BaSr3Ag4Se6 (Cm)

BaSr3Ag4Se6 was modelled from Ba2Ag2Se3 (C2/m) by replacing 75% of the Ba by Sr in an ordered pattern.

HSE06: hybrid DFT (our DFT code), gave the structure
r2SCAN: meta-GGA DFT (our DFT code), relaxed for itself
HISS+SOC: hybrid DFT (our DFT code), at the HSE06 geometry

Computing times, on virtual CPUs of a shared AMD EPYC server
Method | k-points | One run
HSE06 (our DFT code) | 6×6×6 | 2 min on 16 CPUs
r2SCAN (our DFT code) | 6×6×6 | 4.6 min on 2 CPUs
r2SCAN+D3(BJ)-ATM (our DFT code) | 6×6×6 | 2 min on 6 CPUs
HISS+SOC (our DFT code) | 3×3×3 | 4.4 min on 12 CPUs
One run is the wall time to compute the 14-atom cell from scratch, at fixed geometry with those k-points, plus any analysis of its bands, orbitals and charges, which differs between methods.

HISS is a doubly range-separated hybrid on PBE, with exact exchange only at middle range.

The crystal is monoclinic (Cm). Its primitive cell in extended XYZ format, in Å:
14
Lattice="0 -4.3251 0 -7.9803 2.1625 -0.0038 -1.2409 2.1625 -10.8134" pbc="T T T"
Se -8.839 0 -9.087
Se -0.463 0 -1.714
Se -4.109 -2.163 -1.958
Se -5.034 2.163 -8.901
Se -6.694 0 -5.196
Se -2.499 0 -5.618
Ag -2.778 -2.163 -7.226
Ag -6.464 2.163 -3.559
Ag -4.847 0 -7.187
Ag -4.342 0 -3.636
Sr -1.485 -2.163 -3.666
Sr -7.738 2.163 -7.157
Sr -3.155 0 -10.314
Ba -6.102 0 -0.5

At 0 K, PBEsol in our DFT code finds no imaginary vibration at the zone centre. Its HSE06 energy of mixing from Ba2Ag2Se3 and Sr2Ag2Se3 in the C2/m structure is −7 meV/atom.

Property | HSE06 | r2SCAN | HISS+SOC
Band gap (eV) | 1.84 | 1.40 | 2.18
Formation energy (eV/atom) | −1.352 | −1.387 | n/a
Volume per atom (Å³) | 26.66 | 26.56 | n/a
Harmonic-mean electron mass (m_e) | n/a | 0.195 | n/a
Harmonic-mean hole mass (m_e) | n/a | 0.45 | n/a

In HSE06 the gap is direct. LDA in the program VASP disagrees on the band gap, giving 0.72 eV.